Computed properties of FeCo7 (Fmmm)

The starting structure is that of Co (Fm-3m), with 1/8 of the Co replaced by Fe in one ordered arrangement.

Quantum ESPRESSO relaxed the cell in PBE, with SPMS 1.0 norm-conserving PBE pseudopotentials, cutoffs of 60 Ry for the orbitals and 240 Ry for the density, and Gaussian smearing of 0.1 eV. A copy was also relaxed with the machine-learned potential MACE-MPA-0.

Computing times, on virtual CPUs of a shared server
Method | k-points | One run
PBE (Quantum ESPRESSO) | 10×10×10 | 6.7 min on 16 CPUs
MACE-MPA-0 | n/a | under 1 s on 1 CPU
One run is the wall time to compute the 8-atom cell from scratch, at fixed geometry with those k-points, plus any analysis of its bands, orbitals and charges, which differs between methods.

The density of states is a broadened average over interpolated bands, and can be 20% or more from the value at the Fermi level itself. The spins were started parallel, and another order may lie lower.

Orthorhombic, Fmmm (No. 69), with a = 4.993 Å, b = 7.057 Å, c = 10.010 Å
Fe 4a (0, 0, 0)
Co 16j (1/4, 1/4, 0.1266), 8i (0, 0, 0.2525), 4b (0, 0, 1/2)

At 0 K, MACE-MPA-0 finds no imaginary vibration in a supercell of 64 atoms.

Formation energy (eV/atom): PBE gives 0.013, MACE-MPA-0 gives 0.019
Spin moment per atom (μB): PBE gives 1.76
Volume per atom (Å³): PBE gives 11.02, MACE-MPA-0 gives 11.08
Bulk modulus (GPa): MACE-MPA-0 gives 178
Density of states at E_F (states/eV per atom): PBE gives 1.06

It has no band gap in PBE, and the states at the Fermi level are mainly Co d.